Relaxed structures: Ba2HgB2O6

Hydrostatic pressure was applied to Ba2HgB2O6. The atoms and the lattice relaxed at each pressure.

Ba2HgB2O6 (R-3m), unstable to distortion according to a learned potential, relaxed in PBE (Quantum ESPRESSO):
{"group": "R-3m", "cell": {"a": 5.501, "c": 18.332}, "sites": [["B", "6c", 0, 0, 0.4191], ["Ba", "6c", 0, 0, 0.2172], ["Hg", "3a", 0, 0, 0], ["O", "18h", 0.0409, 0.5204, 0.2455]]}

Ba2HgB2O6 (R-3m), at 4 GPa, relaxed in PBE (Quantum ESPRESSO):
{"group": "R-3m", "cell": {"a": 5.463, "c": 17.672}, "sites": [["B", "6c", 0, 0, 0.4197], ["Ba", "6c", 0, 0, 0.2187], ["Hg", "3a", 0, 0, 0], ["O", "18h", 0.0401, 0.52, 0.2451]]}

Ba2HgB2O6 (R-3m), at 8 GPa, relaxed in PBE (Quantum ESPRESSO):
{"group": "R-3m", "cell": {"a": 5.434, "c": 17.137}, "sites": [["B", "6c", 0, 0, 0.4202], ["Ba", "6c", 0, 0, 0.2206], ["Hg", "3a", 0, 0, 0], ["O", "18h", 0.0396, 0.5198, 0.2448]]}

Ba2HgB2O6 (R-3m), at 12 GPa, relaxed in PBE (Quantum ESPRESSO):
{"group": "R-3m", "cell": {"a": 5.408, "c": 16.696}, "sites": [["B", "6c", 0, 0, 0.4207], ["Ba", "6c", 0, 0, 0.2224], ["Hg", "3a", 0, 0, 0], ["O", "18h", 0.0393, 0.5197, 0.2445]]}
